Crystal record: La2IrNi (R3m)

This crystal was derived from Sr2IrNi (R3m) by replacing Sr by La.

How was it computed?
We optimised the atoms and lattice with plane-wave r2SCAN+D3(BJ) in our DFT code, keeping the symmetry. For comparison we relaxed it with the hybrid HSE06+D3(BJ) (our DFT code) and rVV10 (our DFT code).

Computing times, on virtual CPUs of a shared AMD EPYC server
Method | k-points | One run
r2SCAN+D3(BJ) (our DFT code) | 11×11×11 | 76 s on 1 CPU
r2SCAN+D3(BJ) (VASP) | 11×11×11 | not given
rVV10 (our DFT code) | 11×11×11 | 50 s on 1 CPU
r2SCAN+rVV10 (our DFT code) | 11×11×11 | 61 s on 1 CPU
HSEsol (our DFT code) | 9×9×9 | 64 s on 8 CPUs
HSE06+D3(BJ) (our DFT code) | 9×9×9 | 53 s on 8 CPUs
PBEsol+DMFT (w2dynamics) | 10×10×10 | not given
One run is the wall time to compute the 4-atom cell from scratch, at fixed geometry with those k-points, plus any analysis of its bands, orbitals and charges, which differs between methods. DMFT's k-points and times are for primitive cells, which can have fewer atoms, and one run covers its bands and all the iterations of its loop.

The properties listed below are for a state with no moment on Ni. HSE06+D3(BJ) (our DFT code): In tests on layered crystals, this functional made a layer's own lattice about 1% too small, and put the layers about 3% too close. HSE06+D3(BJ) tends to make a metal's bands too wide and its moments too large, so a GGA is often nearer to measurement. The density of states is a broadened average over interpolated bands, and can be 20% or more from the value at the Fermi level itself.

Where are the atoms?
data_La2IrNi
_symmetry_space_group_name_H-M 'R3m'
_symmetry_Int_Tables_number 160
_cell_length_a 4.153
_cell_length_b 4.153
_cell_length_c 21.886
_cell_angle_alpha 90
_cell_angle_beta 90
_cell_angle_gamma 120
loop_
_atom_site_label
_atom_site_fract_x
_atom_site_fract_y
_atom_site_fract_z
Ni1 0 0 0.5845
La1 0 0 0.0049
La2 0 0 0.8311
Ir1 0 0 0.2511

What is known of its stability?
At 0 K, r2SCAN+D3(BJ) finds no imaginary vibration at the zone centre.

What does the calculation predict?
Property | Method and value
Formation energy (eV/atom) | r2SCAN+D3(BJ) gives −0.431, HSE06+D3(BJ) gives −0.365, rVV10 gives −0.433
Volume per atom (Å³) | r2SCAN+D3(BJ) gives 27.25, HSE06+D3(BJ) gives 25.49, rVV10 gives 28.15
Density of states at E_F (states/eV per atom) | r2SCAN+D3(BJ) gives 0.92, HSE06+D3(BJ) gives 0.73, rVV10 gives 1.05
Highest phonon at Γ (cm⁻¹) | r2SCAN+D3(BJ) gives 264, HSE06+D3(BJ) gives 285, rVV10 gives 249

It has no band gap in r2SCAN+D3(BJ). It has none in HSEsol or HSE06+D3(BJ) either. VdW-DF2 in the program VASP disagrees on the formation energy, giving −0.609 eV/atom. Dynamical mean-field theory (PBEsol+DMFT in w2dynamics; U = 8.5 eV and J = 0.93 eV on Ni d; no 4f states) describes the paramagnet at 600 K. Such results depend on U and J. The paramagnet is a Fermi liquid. It has a mass enhancement of 1.1 and no large unscreened d moment.